Crystal record: SnReS2Se2 (P2/m)

SnReS2Se2 was derived from SnMoS2Se2 (P2/m; itself made from SnS2 by substitution) by replacing Mo by Re.

How was it computed?
The geometry is from rev-vdW-DF2 (VASP, 450 eV cutoff) under symmetry constraints.

Computing times, on virtual CPUs of a shared server
Method | k-points | One run
rev-vdW-DF2 (VASP) | 6×10×5 | 2.4 min on 2 CPUs
MS2 (VASP) | 6×10×5 | 4.8 min on 2 CPUs
One run is the wall time to compute the 6-atom cell from scratch, at fixed geometry with those k-points, plus any analysis of its bands, orbitals and charges, which differs between methods.

A machine-learned potential finds that this structure, once disturbed, distorts and gains at least 45 meV per atom. The density of states is a broadened average over interpolated bands, and can be 20% or more from the value at the Fermi level itself. The formation energy's elemental references include the S8 molecule.

Where are the atoms?
The crystal is monoclinic (P2/m). Its primitive cell in POSCAR format:
SnReS2Se2
1.0
5.6681 0 -0.3151
0 3.3187 0
-0.2723 0 6.8795
S Se Re Sn
2 2 1 1
Direct
0.766 0 0.6475
0.234 0 0.3525
0.291 0.5 0.7952
0.709 0.5 0.2048
0 0.5 0.5
0 0 0

What does the calculation predict?
Property | rev-vdW-DF2
Formation energy (eV/atom) | −0.292
Volume per atom (Å³) | 21.52
Density of states at E_F (states/eV per atom) | 0.58

It has no band gap in rev-vdW-DF2, and the states at the Fermi level are mainly Re d and Se p.